Relaxed structures: Cu7Ag

Biaxial strain was applied to Cu7Ag in the (10-10) plane. Positive strain is tensile. The atoms and the rest of the lattice relaxed, so that the only stress is the imposed one.

Cu7Ag (P-6m2), -1.5% biaxial strain in the (10-10) plane, relaxed in r2SCAN (VASP):
{"group": "Amm2", "cell": {"a": 4.142, "b": 5.116, "c": 9.154}, "sites": [["Ag", "2a", 0, 0, 0.6699], ["Cu", "2a", 0, 0, 0.1691], ["Cu", "2b", 0.5, 0, 0.33], ["Cu", "2b", 0.5, 0, 0.8392], ["Cu", "4d", 0, 0.2483, 0.4188], ["Cu", "4e", 0.5, 0.2418, 0.0771]]}

Cu7Ag (P-6m2), -1.5% biaxial strain in the (10-10) plane, relaxed in PBEsol (VASP):
{"group": "Amm2", "cell": {"a": 4.125, "b": 5.087, "c": 9.1}, "sites": [["Ag", "2a", 0, 0, 0.6698], ["Cu", "2a", 0, 0, 0.169], ["Cu", "2b", 0.5, 0, 0.3301], ["Cu", "2b", 0.5, 0, 0.8386], ["Cu", "4d", 0, 0.2484, 0.4187], ["Cu", "4e", 0.5, 0.2425, 0.0775]]}

Cu7Ag (P-6m2), -0.75% biaxial strain in the (10-10) plane, relaxed in r2SCAN (VASP):
{"group": "Amm2", "cell": {"a": 4.173, "b": 5.155, "c": 9.076}, "sites": [["Ag", "2a", 0, 0, 0.6684], ["Cu", "2a", 0, 0, 0.1683], ["Cu", "2b", 0.5, 0, 0.3317], ["Cu", "2b", 0.5, 0, 0.8393], ["Cu", "4d", 0, 0.2487, 0.4177], ["Cu", "4e", 0.5, 0.2412, 0.0785]]}

Cu7Ag (P-6m2), -0.75% biaxial strain in the (10-10) plane, relaxed in PBEsol (VASP):
{"group": "Amm2", "cell": {"a": 4.157, "b": 5.126, "c": 9.027}, "sites": [["Ag", "2a", 0, 0, 0.6684], ["Cu", "2a", 0, 0, 0.1683], ["Cu", "2b", 0.5, 0, 0.3316], ["Cu", "2b", 0.5, 0, 0.8387], ["Cu", "4d", 0, 0.2488, 0.4177], ["Cu", "4e", 0.5, 0.242, 0.0788]]}

Cu7Ag (P-6m2), +0.75% biaxial strain in the (10-10) plane, relaxed in r2SCAN (VASP):
{"group": "Amm2", "cell": {"a": 4.236, "b": 5.233, "c": 8.918}, "sites": [["Ag", "2b", 0.5, 0, 0.6652], ["Cu", "2a", 0, 0, 0.3348], ["Cu", "2a", 0, 0, 0.8399], ["Cu", "2b", 0.5, 0, 0.1662], ["Cu", "4d", 0, 0.2401, 0.0817], ["Cu", "4e", 0.5, 0.2495, 0.4152]]}

Cu7Ag (P-6m2), +0.75% biaxial strain in the (10-10) plane, relaxed in PBEsol (VASP):
{"group": "Amm2", "cell": {"a": 4.219, "b": 5.203, "c": 8.867}, "sites": [["Ag", "2b", 0.5, 0, 0.6651], ["Cu", "2a", 0, 0, 0.3349], ["Cu", "2a", 0, 0, 0.8393], ["Cu", "2b", 0.5, 0, 0.1662], ["Cu", "4d", 0, 0.241, 0.082], ["Cu", "4e", 0.5, 0.2496, 0.4152]]}

Cu7Ag (P-6m2), +1.5% biaxial strain in the (10-10) plane, relaxed in r2SCAN (VASP):
{"group": "Amm2", "cell": {"a": 4.268, "b": 5.272, "c": 8.839}, "sites": [["Ag", "2b", 0.5, 0, 0.6637], ["Cu", "2a", 0, 0, 0.3363], ["Cu", "2a", 0, 0, 0.84], ["Cu", "2b", 0.5, 0, 0.1654], ["Cu", "4d", 0, 0.2395, 0.0831], ["Cu", "4e", 0.5, 0.25, 0.9142]]}

Cu7Ag (P-6m2), +1.5% biaxial strain in the (10-10) plane, relaxed in PBEsol (VASP):
{"group": "Amm2", "cell": {"a": 4.251, "b": 5.242, "c": 8.787}, "sites": [["Ag", "2b", 0.5, 0, 0.6637], ["Cu", "2a", 0, 0, 0.3365], ["Cu", "2a", 0, 0, 0.8396], ["Cu", "2b", 0.5, 0, 0.1652], ["Cu", "4d", 0, 0.2406, 0.0834], ["Cu", "4e", 0.5, 0.25, 0.9141]]}

Cu7Ag (P-6m2), +1.5% biaxial strain in the (10-10) plane, other dimensions held, relaxed in r2SCAN (VASP):
{"group": "Amm2", "cell": {"a": 4.268, "b": 5.272, "c": 8.996}, "sites": [["Ag", "2b", 0.5, 0, 0.6654], ["Cu", "2a", 0, 0, 0.3345], ["Cu", "2a", 0, 0, 0.8399], ["Cu", "2b", 0.5, 0, 0.1666], ["Cu", "4d", 0, 0.2397, 0.0813], ["Cu", "4e", 0.5, 0.2495, 0.4155]]}

Cu7Ag (P-6m2), +1.5% biaxial strain in the (10-10) plane, other dimensions held, relaxed in PBEsol (VASP):
{"group": "Amm2", "cell": {"a": 4.251, "b": 5.242, "c": 8.945}, "sites": [["Ag", "2b", 0.5, 0, 0.6653], ["Cu", "2a", 0, 0, 0.3348], ["Cu", "2a", 0, 0, 0.8394], ["Cu", "2b", 0.5, 0, 0.1663], ["Cu", "4d", 0, 0.2407, 0.0818], ["Cu", "4e", 0.5, 0.2495, 0.4153]]}
